Relaxed structures: PbTe2

Films of PbTe2 with (001) faces were cut to different thicknesses. Each has the bulk's composition, and bare surfaces. The in-plane lattice was held at the bulk's, and all atoms relaxed.

PbTe2 (Pa-3), relaxed in r2SCAN+rVV10:
{"group": "Pa-3", "cell": {"a": 7.683}, "sites": [["Pb", "4a", 0, 0, 0], ["Te", "8c", 0.1036, 0.6036, 0.8964]]}

The (001) surface of PbTe2 (Pa-3), 3.8 Å film, relaxed in r2SCAN:
6
Lattice="7.7446 0 0 0 7.7446 0 0 0 14.5918" pbc="T T F"
Pb 0 0 7.296
Te 2.908 0.964 7.296
Te 6.781 2.908 7.296
Pb 3.872 3.872 7.296
Te 0.964 4.836 7.296
Te 4.836 6.781 7.296

The (001) surface of PbTe2 (Pa-3), 3.8 Å film, relaxed in PBEsol:
6
Lattice="7.6295 0 0 0 7.6295 0 0 0 14.5918" pbc="T T F"
Pb 0 0 7.296
Te 2.854 0.96 7.297
Te 6.669 2.854 7.295
Pb 3.815 3.815 7.296
Te 0.96 4.775 7.297
Te 4.775 6.669 7.295

The (001) surface of PbTe2 (Pa-3), 3.8 Å film, relaxed in r2SCAN+rVV10:
6
Lattice="7.6836 0 0 0 7.6836 0 0 0 14.5918" pbc="T T F"
Pb 0 0 7.296
Te 2.881 0.961 7.296
Te 6.723 2.881 7.296
Pb 3.842 3.842 7.296
Te 0.961 4.803 7.296
Te 4.803 6.723 7.296

The (001) surface of PbTe2 (Pa-3), 7.6 Å film, relaxed in r2SCAN:
12
Lattice="7.7446 0 0 0 7.7446 0 0 0 18.4069" pbc="T T F"
Te 6.946 3.084 6.628
Te 4.671 6.957 6.628
Pb 7.673 0.011 7.307
Pb 3.944 3.884 7.307
Te 3.124 0.777 8.278
Te 0.749 4.649 8.278
Te 6.996 0.777 10.129
Te 4.621 4.649 10.129
Pb 3.8 0.011 11.1
Pb 0.072 3.884 11.1
Te 3.073 3.084 11.779
Te 0.799 6.957 11.779

The (001) surface of PbTe2 (Pa-3), 7.6 Å film, relaxed in PBEsol:
12
Lattice="7.6295 0 0 0 7.6295 0 0 0 18.4069" pbc="T T F"
Te 6.846 3.036 6.669
Te 4.598 6.851 6.669
Pb 3.863 3.808 7.307
Pb 7.581 7.622 7.307
Te 3.056 0.786 8.32
Te 0.759 4.601 8.32
Te 6.87 0.786 10.087
Te 4.574 4.601 10.087
Pb 0.048 3.808 11.1
Pb 3.766 7.622 11.1
Te 3.031 3.036 11.738
Te 0.783 6.851 11.738

The (001) surface of PbTe2 (Pa-3), 7.6 Å film, relaxed in r2SCAN+rVV10:
12
Lattice="7.6836 0 0 0 7.6836 0 0 0 18.4069" pbc="T T F"
Te 6.908 3.07 6.639
Te 4.618 6.912 6.639
Pb 3.896 3.837 7.289
Pb 7.629 7.679 7.289
Te 3.086 0.777 8.315
Te 0.756 4.619 8.315
Te 6.928 0.777 10.092
Te 4.598 4.619 10.092
Pb 0.054 3.837 11.118
Pb 3.787 7.679 11.118
Te 3.066 3.07 11.768
Te 0.776 6.912 11.768

The (001) surface of PbTe2 (Pa-3), 11.4 Å film, relaxed in r2SCAN:
18
Lattice="7.7446 0 0 0 7.7446 0 0 0 22.222" pbc="T T F"
Te 6.959 3.153 6.648
Te 4.658 7.026 6.648
Pb 7.675 0.101 7.349
Pb 3.941 3.973 7.349
Te 3.033 0.904 8.154
Te 0.84 4.776 8.154
Te 6.971 0.798 10.271
Te 4.646 4.67 10.271
Pb 3.872 0 11.111
Pb 0 3.872 11.111
Te 3.098 3.074 11.951
Te 0.774 6.946 11.951
Te 6.905 2.968 14.068
Te 4.712 6.841 14.068
Pb 3.803 3.772 14.873
Pb 0.069 7.644 14.873
Te 3.087 0.719 15.574
Te 0.786 4.591 15.574

The (001) surface of PbTe2 (Pa-3), 11.4 Å film, relaxed in PBEsol:
18
Lattice="7.6295 0 0 0 7.6295 0 0 0 22.222" pbc="T T F"
Te 6.876 3.115 6.736
Te 4.568 6.929 6.736
Pb 7.564 0.09 7.383
Pb 3.88 3.905 7.383
Te 2.937 0.923 8.225
Te 0.878 4.737 8.225
Te 6.861 0.802 10.263
Te 4.583 4.616 10.263
Pb 3.815 0 11.111
Pb 0 3.815 11.111
Te 3.047 3.013 11.959
Te 0.768 6.828 11.959
Te 6.752 2.892 13.997
Te 4.693 6.707 13.997
Pb 3.749 3.725 14.839
Pb 0.066 7.54 14.839
Te 3.061 0.7 15.486
Te 0.753 4.515 15.486

The (001) surface of PbTe2 (Pa-3), 11.4 Å film, relaxed in r2SCAN+rVV10:
18
Lattice="7.6836 0 0 0 7.6836 0 0 0 22.222" pbc="T T F"
Te 6.931 3.177 6.682
Te 4.595 7.018 6.682
Pb 7.623 0.124 7.348
Pb 3.902 3.966 7.348
Te 2.978 0.947 8.204
Te 0.864 4.788 8.204
Te 6.914 0.796 10.265
Te 4.612 4.638 10.265
Pb 3.842 0 11.111
Pb 0 3.842 11.111
Te 3.072 3.046 11.957
Te 0.77 6.888 11.957
Te 6.82 2.895 14.018
Te 4.705 6.737 14.018
Pb 3.781 3.718 14.874
Pb 0.061 7.56 14.874
Te 3.089 0.665 15.54
Te 0.753 4.507 15.54

The (001) surface of PbTe2 (Pa-3), 15.3 Å film, relaxed in r2SCAN:
24
Lattice="7.7446 0 0 0 7.7446 0 0 0 26.0372" pbc="T T F"
Te 6.947 3.082 6.527
Te 4.67 6.954 6.527
Pb 7.683 0.02 7.204
Pb 3.934 3.892 7.204
Te 3.083 0.799 8.113
Te 0.789 4.672 8.113
Te 7 0.769 10.074
Te 4.616 4.641 10.074
Pb 3.846 0.001 11.007
Pb 0.026 3.874 11.007
Te 3.067 3.073 11.739
Te 0.806 6.946 11.739
Te 6.939 3.073 14.298
Te 4.678 6.946 14.298
Pb 7.718 0.001 15.03
Pb 3.899 3.874 15.03
Te 3.128 0.769 15.964
Te 0.744 4.641 15.964
Te 6.955 0.799 17.924
Te 4.661 4.672 17.924
Pb 3.811 0.02 18.833
Pb 0.061 3.892 18.833
Te 3.075 3.082 19.51
Te 0.797 6.954 19.51

The (001) surface of PbTe2 (Pa-3), 15.3 Å film, relaxed in PBEsol:
24
Lattice="7.6295 0 0 0 7.6295 0 0 0 26.0372" pbc="T T F"
Te 6.853 3.021 6.664
Te 4.592 6.836 6.664
Pb 3.848 3.799 7.26
Pb 7.596 7.613 7.26
Te 2.992 0.803 8.223
Te 0.823 4.618 8.223
Te 6.897 0.785 10.084
Te 4.547 4.6 10.084
Pb 3.82 0 11.081
Pb 7.624 3.814 11.081
Te 3.018 3.037 11.779
Te 0.797 6.852 11.779
Te 6.833 3.037 14.258
Te 4.611 6.852 14.258
Pb 0.005 0 14.956
Pb 3.809 3.814 14.956
Te 3.082 0.785 15.953
Te 0.732 4.6 15.953
Te 6.807 0.803 17.814
Te 4.637 4.618 17.814
Pb 0.033 3.799 18.777
Pb 3.781 7.613 18.777
Te 3.038 3.021 19.373
Te 0.777 6.836 19.373

The (001) surface of PbTe2 (Pa-3), 15.3 Å film, relaxed in r2SCAN+rVV10:
24
Lattice="7.6836 0 0 0 7.6836 0 0 0 26.0372" pbc="T T F"
Te 6.911 3.072 6.577
Te 4.615 6.914 6.577
Pb 7.641 0.01 7.216
Pb 3.885 3.852 7.216
Te 3.037 0.809 8.179
Te 0.804 4.651 8.179
Te 6.942 0.761 10.077
Te 4.583 4.603 10.077
Pb 0.005 3.828 11.048
Pb 3.837 7.67 11.048
Te 3.044 3.045 11.76
Te 0.798 6.886 11.76
Te 6.886 3.045 14.277
Te 4.64 6.886 14.277
Pb 3.847 3.828 14.989
Pb 7.678 7.67 14.989
Te 3.1 0.761 15.96
Te 0.742 4.603 15.96
Te 6.879 0.809 17.858
Te 4.646 4.651 17.858
Pb 3.799 0.01 18.821
Pb 0.043 3.852 18.821
Te 3.069 3.072 19.46
Te 0.773 6.914 19.46
